Sc8Zr2ZnHg (I4/mmm)

Sc8Zr2ZnHg was derived from Sc4ZrZn (P4/mmm) by replacing 50% of the Zn by Hg in an ordered pattern.

The geometry is from r2SCAN (500 eV cutoff) under symmetry constraints. Values from the hybrid HSE06 and PBEsol follow a separate relaxation.

Computing times, on virtual CPUs of a shared AMD EPYC server
Method | k-points | One run
r2SCAN | 7×7×7 | 2 min on 1 CPU
PBEsol | 7×7×7 | 61 s on 1 CPU
r2SCAN+SOC | 7×7×7 | 87 s on 6 CPUs
HSE06 | 7×7×7 | 67 s on 16 CPUs
One run is the wall time to compute the 12-atom cell from scratch, at fixed geometry with those k-points, plus any analysis of its bands, orbitals and charges, which differs between methods.

HSE06 tends to make a metal's bands too wide and its moments too large, so a GGA is often nearer to measurement. The density of states is a broadened average over interpolated bands, and can be 20% or more from the value at the Fermi level itself.

Formation energy (eV/atom): r2SCAN gives −0.123, HSE06 gives −0.118, PBEsol gives −0.127
Volume per atom (Å³): r2SCAN gives 23.06, HSE06 gives 23.39, PBEsol gives 22.00
Bulk modulus (GPa): PBEsol gives 68
Density of states within 0.4 eV of E_F (states/eV per atom): r2SCAN gives 1.27, HSE06 gives 0.96, PBEsol gives 1.35
Shear modulus (GPa): PBEsol gives 35
Debye temperature from elasticity (K): PBEsol gives 312

It has no band gap in r2SCAN, and the states at the Fermi level are mainly Sc d. It has none in HSE06 either.

At 0 K, r2SCAN finds no imaginary vibration at the zone centre. Its r2SCAN energy of mixing from Sc4ZrZn and Sc4ZrHg in the P4/mmm structure is +7 meV/atom.

The crystal is tetragonal (I4/mmm). Its primitive cell in fractional coordinates:
a, b, c = 4.591, 4.591, 13.525 Å; α, β, γ = 99.77°, 99.77°, 90°
Sc 0.1788 0.1788 0.3577
Sc 0.6788 0.6788 0.3577
Sc 0.3212 0.3212 0.6423
Sc 0.8212 0.8212 0.6423
Sc 0.0845 0.5845 0.169
Sc 0.5852 0.0852 0.1703
Sc 0.4155 0.9155 0.831
Sc 0.9148 0.4148 0.8297
Hg 0.25 0.75 0.5
Zn 0.75 0.25 0.5
Zr 0 0 0
Zr 0.5 0.5 0